Tetragonal AgGaZr2O6 from first principles

This crystal was built from AgGaTi2O6 (P4/mmm; itself made from PbTiO3 by substitution) by replacing Ti by Zr.

How was it computed?
Structure relaxed by PBEsol in the program VASP. Relaxed separately: the machine-learned potential MACE-MPA-0.

Computing times, on virtual CPUs of a shared server
Method | k-points | One run
PBEsol (VASP) | 8×8×4 | 4.2 min on 1 CPU
MACE-MPA-0 | n/a | under 1 s on 1 CPU
One run is the wall time to compute the 10-atom cell from scratch, at fixed geometry with those k-points, plus any analysis of its bands, orbitals and charges, which differs between methods.

A machine-learned potential finds that this structure, once disturbed, distorts and gains at least 446 meV per atom. The density of states is a broadened average over interpolated bands, and can be 20% or more from the value at the Fermi level itself.

Where are the atoms?
data_AgGaZr2O6
_symmetry_space_group_name_H-M 'P4/mmm'
_symmetry_Int_Tables_number 123
_cell_length_a 4.024
_cell_length_b 4.024
_cell_length_c 8.206
_cell_angle_alpha 90
_cell_angle_beta 90
_cell_angle_gamma 90
loop_
_atom_site_label
_atom_site_fract_x
_atom_site_fract_y
_atom_site_fract_z
O1 0 0.5 0.1997
O2 0.5 0.5 0
O3 0.5 0.5 0.5
Zr1 0.5 0.5 0.2469
Ga1 0 0 0
Ag1 0 0 0.5

What is known of its stability?
At 0 K, MACE-MPA-0 finds it unstable, with imaginary vibration at the zone centre (down to 208i cm⁻¹).

What does the calculation predict?
Method | Formation energy (eV/atom) | Volume per atom (Å³) | Density of states at E_F (states/eV per atom)
PBEsol | −1.938 | 13.29 | 0.46
MACE-MPA-0 | −2.049 | 14.34 | n/a

It has no band gap in PBEsol, and the states at the Fermi level are mainly O p.